Pb4Cd4S7Se (Cm)

The starting structure is that of CdS (P6_3mc), with 1/2 of the Cd replaced by Pb and 1/8 of the S replaced by Se in one ordered arrangement.

The geometry is from PBEsol (VASP, 450 eV cutoff) under symmetry constraints. Single-point runs followed with the hybrid PBE0@PBE (GPAW). Values from the machine-learned potential PET-MAD-S 1.6 follow a separate relaxation.

Computing times, on virtual CPUs of a shared server
Method | k-points | One run
PBEsol (VASP) | 3×3×4 | not given
PBE0@PBE (GPAW) | 2×2×2 | 3.1 min on 4 CPUs
PET-MAD-S 1.6 | n/a | under 1 s on 1 CPU
One run is the wall time to compute the 16-atom cell from scratch, at fixed geometry with those k-points, plus any analysis of its bands, orbitals and charges, which differs between methods.

A machine-learned potential finds that this structure, once disturbed, distorts and gains at least 19 meV per atom. Spin-orbit coupling is left out of the properties listed below, though the crystal holds Pb. The formation energy's elemental references include the S8 molecule.

The crystal is monoclinic (Cm). Its primitive cell in fractional coordinates:
a, b, c = 9.462, 9.462, 6.162 Å; α, β, γ = 90.15°, 90.15°, 55.14°
S 0.152 0.152 0.8993
S 0.8489 0.3454 0.3978
S 0.6537 0.6537 0.903
S 0.3454 0.8489 0.3978
S 0.6794 0.1848 0.9141
S 0.316 0.316 0.4101
S 0.1848 0.6794 0.9141
Se 0.8191 0.8191 0.4172
Cd 0.1662 0.1662 0.4887
Cd 0.8336 0.3344 0.9858
Cd 0.6606 0.6606 0.4917
Cd 0.3344 0.8336 0.9858
Pb 0.6683 0.1848 0.4569
Pb 0.3244 0.3244 0.957
Pb 0.1848 0.6683 0.4569
Pb 0.8284 0.8284 0.9398

Property | PBEsol | PBE0@PBE | PET-MAD-S 1.6
Band gap (eV) | 1.28 | 2.61 | n/a
Formation energy (eV/atom) | −0.459 | n/a | −0.653
Volume per atom (Å³) | 28.29 | n/a | 29.06
Harmonic-mean electron mass (m_e) | 0.700 | n/a | n/a

In PBEsol the gap is indirect; the valence edge is mainly S p and Pb s.

At 0 K, PET-MAD-S 1.6 finds a vibration that is very soft or unstable.